Relaxed structures: KSmSe2

In KSmSe2, every Sm atom was replaced by Y, La or Nd. Each began in the structure of KSmSe2, and the atoms and the lattice relaxed within its symmetry.

KSmSe2 (R-3m), spin-polarized, relaxed in r2SCAN (VASP):
{"group": "R-3m", "cell": {"a": 4.344, "c": 22.591}, "sites": [["K", "3a", 0, 0, 0], ["Se", "6c", 0, 0, 0.2358], ["Sm", "3b", 0, 0, 0.5]]}

KYSe2 (R-3m), relaxed in PBEsol (VASP):
{"group": "R-3m", "cell": {"a": 4.147, "c": 22.675}, "sites": [["K", "3a", 0, 0, 0], ["Se", "6c", 0, 0, 0.2356], ["Y", "3b", 0, 0, 0.5]]}

KYSe2 (R-3m), relaxed in r2SCAN (VASP):
{"group": "R-3m", "cell": {"a": 4.199, "c": 22.841}, "sites": [["K", "3a", 0, 0, 0], ["Se", "6c", 0, 0, 0.2354], ["Y", "3b", 0, 0, 0.5]]}

KLaSe2 (R-3m), relaxed in PBEsol (VASP):
{"group": "R-3m", "cell": {"a": 4.386, "c": 22.587}, "sites": [["K", "3a", 0, 0, 0], ["La", "3b", 0, 0, 0.5], ["Se", "6c", 0, 0, 0.2376]]}

KLaSe2 (R-3m), relaxed in r2SCAN (VASP):
{"group": "R-3m", "cell": {"a": 4.436, "c": 22.829}, "sites": [["K", "3a", 0, 0, 0], ["La", "3b", 0, 0, 0.5], ["Se", "6c", 0, 0, 0.2378]]}

KLaSe2 (R-3m), held on the lattice of KSmSe2, relaxed in PBEsol (VASP):
{"group": "R-3m", "cell": {"a": 4.272, "c": 22.469}, "sites": [["K", "3a", 0, 0, 0], ["La", "3b", 0, 0, 0.5], ["Se", "6c", 0, 0, 0.2396]]}

KLaSe2 (R-3m), held on the lattice of KSmSe2, relaxed in r2SCAN (VASP):
{"group": "R-3m", "cell": {"a": 4.344, "c": 22.598}, "sites": [["K", "3a", 0, 0, 0], ["La", "3b", 0, 0, 0.5], ["Se", "6c", 0, 0, 0.2395]]}
